Relaxed structures: ZrN

Biaxial strain was applied to ZrN in the (111) plane. Positive strain is tensile. The atoms and the rest of the lattice relaxed, so that the only stress is the imposed one.

ZrN (Fm-3m), relaxed in TM (VASP):
{"group": "Fm-3m", "cell": {"a": 4.581}, "sites": [["N", "4b", 0, 0, 0.5], ["Zr", "4a", 0, 0, 0]]}

ZrN (Fm-3m), relaxed in r2SCAN+D3(BJ) (our DFT code):
{"group": "Fm-3m", "cell": {"a": 4.57}, "sites": [["N", "4b", 0, 0, 0.5], ["Zr", "4a", 0, 0, 0]]}

ZrN (Fm-3m), -3% biaxial strain in the (111) plane, relaxed in r2SCAN (our DFT code):
{"group": "R-3m", "cell": {"a": 3.146, "c": 8.151}, "sites": [["N", "3b", 0, 0, 0.5], ["Zr", "3a", 0, 0, 0]]}

ZrN (Fm-3m), -3% biaxial strain in the (111) plane, relaxed in PBEsol (our DFT code):
{"group": "R-3m", "cell": {"a": 3.122, "c": 8.099}, "sites": [["N", "3b", 0, 0, 0.5], ["Zr", "3a", 0, 0, 0]]}

ZrN (Fm-3m), -3% biaxial strain in the (111) plane, relaxed in LDA (VASP):
{"group": "R-3m", "cell": {"a": 3.108, "c": 8.065}, "sites": [["N", "3b", 0, 0, 0.5], ["Zr", "3a", 0, 0, 0]]}

ZrN (Fm-3m), -3% biaxial strain in the (111) plane, relaxed in TM (VASP):
{"group": "R-3m", "cell": {"a": 3.142, "c": 8.152}, "sites": [["N", "3b", 0, 0, 0.5], ["Zr", "3a", 0, 0, 0]]}

ZrN (Fm-3m), -3% biaxial strain in the (111) plane, relaxed in r2SCAN+D3(BJ) (our DFT code):
{"group": "R-3m", "cell": {"a": 3.135, "c": 8.126}, "sites": [["N", "3b", 0, 0, 0.5], ["Zr", "3a", 0, 0, 0]]}

ZrN (Fm-3m), -1.5% biaxial strain in the (111) plane, relaxed in r2SCAN (our DFT code):
{"group": "R-3m", "cell": {"a": 3.194, "c": 8.051}, "sites": [["N", "3b", 0, 0, 0.5], ["Zr", "3a", 0, 0, 0]]}

ZrN (Fm-3m), -1.5% biaxial strain in the (111) plane, relaxed in PBEsol (our DFT code):
{"group": "R-3m", "cell": {"a": 3.171, "c": 7.997}, "sites": [["N", "3b", 0, 0, 0.5], ["Zr", "3a", 0, 0, 0]]}

ZrN (Fm-3m), -1.5% biaxial strain in the (111) plane, relaxed in LDA (VASP):
{"group": "R-3m", "cell": {"a": 3.156, "c": 7.962}, "sites": [["N", "3b", 0, 0, 0.5], ["Zr", "3a", 0, 0, 0]]}

ZrN (Fm-3m), -1.5% biaxial strain in the (111) plane, relaxed in TM (VASP):
{"group": "R-3m", "cell": {"a": 3.19, "c": 8.047}, "sites": [["N", "3b", 0, 0, 0.5], ["Zr", "3a", 0, 0, 0]]}

ZrN (Fm-3m), -1.5% biaxial strain in the (111) plane, relaxed in r2SCAN+D3(BJ) (our DFT code):
{"group": "R-3m", "cell": {"a": 3.183, "c": 8.023}, "sites": [["N", "3b", 0, 0, 0.5], ["Zr", "3a", 0, 0, 0]]}

ZrN (Fm-3m), +1.5% biaxial strain in the (111) plane, relaxed in r2SCAN (our DFT code):
{"group": "R-3m", "cell": {"a": 3.292, "c": 7.84}, "sites": [["N", "3b", 0, 0, 0.5], ["Zr", "3a", 0, 0, 0]]}

ZrN (Fm-3m), +1.5% biaxial strain in the (111) plane, relaxed in PBEsol (our DFT code):
{"group": "R-3m", "cell": {"a": 3.267, "c": 7.777}, "sites": [["N", "3b", 0, 0, 0.5], ["Zr", "3a", 0, 0, 0]]}

ZrN (Fm-3m), +1.5% biaxial strain in the (111) plane, relaxed in LDA (VASP):
{"group": "R-3m", "cell": {"a": 3.252, "c": 7.737}, "sites": [["N", "3b", 0, 0, 0.5], ["Zr", "3a", 0, 0, 0]]}

ZrN (Fm-3m), +1.5% biaxial strain in the (111) plane, relaxed in TM (VASP):
{"group": "R-3m", "cell": {"a": 3.288, "c": 7.826}, "sites": [["N", "3b", 0, 0, 0.5], ["Zr", "3a", 0, 0, 0]]}

ZrN (Fm-3m), +1.5% biaxial strain in the (111) plane, relaxed in r2SCAN+D3(BJ) (our DFT code):
{"group": "R-3m", "cell": {"a": 3.28, "c": 7.813}, "sites": [["N", "3b", 0, 0, 0.5], ["Zr", "3a", 0, 0, 0]]}

ZrN (Fm-3m), +3% biaxial strain in the (111) plane, relaxed in r2SCAN (our DFT code):
{"group": "R-3m", "cell": {"a": 3.34, "c": 7.75}, "sites": [["N", "3b", 0, 0, 0.5], ["Zr", "3a", 0, 0, 0]]}

ZrN (Fm-3m), +3% biaxial strain in the (111) plane, relaxed in PBEsol (our DFT code):
{"group": "R-3m", "cell": {"a": 3.316, "c": 7.683}, "sites": [["N", "3b", 0, 0, 0.5], ["Zr", "3a", 0, 0, 0]]}

ZrN (Fm-3m), +3% biaxial strain in the (111) plane, relaxed in LDA (VASP):
{"group": "R-3m", "cell": {"a": 3.3, "c": 7.642}, "sites": [["N", "3b", 0, 0, 0.5], ["Zr", "3a", 0, 0, 0]]}

ZrN (Fm-3m), +3% biaxial strain in the (111) plane, relaxed in TM (VASP):
{"group": "R-3m", "cell": {"a": 3.336, "c": 7.732}, "sites": [["N", "3b", 0, 0, 0.5], ["Zr", "3a", 0, 0, 0]]}

ZrN (Fm-3m), +3% biaxial strain in the (111) plane, relaxed in r2SCAN+D3(BJ) (our DFT code):
{"group": "R-3m", "cell": {"a": 3.329, "c": 7.721}, "sites": [["N", "3b", 0, 0, 0.5], ["Zr", "3a", 0, 0, 0]]}

ZrN (Fm-3m), +3% biaxial strain in the (111) plane, other dimensions held, relaxed in r2SCAN (our DFT code):
{"group": "R-3m", "cell": {"a": 3.34, "c": 7.944}, "sites": [["N", "3b", 0, 0, 0.5], ["Zr", "3a", 0, 0, 0]]}

ZrN (Fm-3m), +3% biaxial strain in the (111) plane, other dimensions held, relaxed in PBEsol (our DFT code):
{"group": "R-3m", "cell": {"a": 3.316, "c": 7.885}, "sites": [["N", "3b", 0, 0, 0.5], ["Zr", "3a", 0, 0, 0]]}

ZrN (Fm-3m), +3% biaxial strain in the (111) plane, other dimensions held, relaxed in LDA (VASP):
{"group": "R-3m", "cell": {"a": 3.3, "c": 7.848}, "sites": [["N", "3b", 0, 0, 0.5], ["Zr", "3a", 0, 0, 0]]}

ZrN (Fm-3m), +3% biaxial strain in the (111) plane, other dimensions held, relaxed in TM (VASP):
{"group": "R-3m", "cell": {"a": 3.336, "c": 7.934}, "sites": [["N", "3b", 0, 0, 0.5], ["Zr", "3a", 0, 0, 0]]}

ZrN (Fm-3m), +3% biaxial strain in the (111) plane, other dimensions held, relaxed in r2SCAN+D3(BJ) (our DFT code):
{"group": "R-3m", "cell": {"a": 3.329, "c": 7.916}, "sites": [["N", "3b", 0, 0, 0.5], ["Zr", "3a", 0, 0, 0]]}
